Crystal record: Sn3Ge3STe5 (Cm)

The starting structure is that of GeTe (R3m), with 1/6 of the Te replaced by S and 1/2 of the Ge replaced by Sn in one ordered arrangement.

GPAW relaxed the cell in PBEsol, with GPAW's PBE PAW data sets, plane waves to 550 eV, Gaussian smearing of 0.02 eV. That geometry also served for the hybrid HSE06 (VASP). A copy was also relaxed with the machine-learned potential PET-OMAD-S.

Computing times, on virtual CPUs of a shared Intel Xeon server
Method | k-points | One run
PBEsol (GPAW) | 6×4×6 | 3.8 min on 8 CPUs
r2SCAN (VASP) | 6×4×6 | not given
M05-2X (VASP) | 3×2×3 | not given
HSE06 (VASP) | 3×2×3 | not given
PET-OMAD-S | n/a | under 1 s on 1 CPU
One run is the wall time to compute the 12-atom cell from scratch, at fixed geometry with those k-points, plus any analysis of its bands, orbitals and charges, which differs between methods.

Spin-orbit coupling is left out of the properties listed below, though the crystal holds Te. The formation energy's elemental references include the S8 molecule.

The crystal is monoclinic, Cm (No. 8), with a = 22.102 Å, b = 4.239 Å, c = 7.458 Å, β = 109.4°. Its sites are S 2a (0.0810, 0, 0.766); Ge 2a (0.5033, 0, 0.513), 2a (0.3362, 0, 0.003), 2a (0.1700, 0, 0.512); Sn 2a (0.0090, 0, 0.998), 2a (0.8317, 0, 0.495), 2a (0.6526, 0, 0.967); Te 2a (0.9270, 0, 0.287), 2a (0.4188, 0, 0.781), 2a (0.2430, 0, 0.265), 2a (0.7572, 0, 0.791), 2a (0.5912, 0, 0.311).

Method | Band gap (eV) | Formation energy (eV/atom) | Volume per atom (Å³) | Bulk modulus (GPa)
PBEsol | 0.14 | −0.194 | 27.46 | n/a
HSE06 | 0.38 | n/a | n/a | n/a
PET-OMAD-S | n/a | −0.200 | 27.48 | 35

r2SCAN in the program VASP disagrees on the volume per atom, giving 29.71 Å³. GAM in the program VASP has no result, as it relaxes the parent to another structure.

At 0 K, PET-OMAD-S finds no imaginary vibration in a supercell of 24 atoms.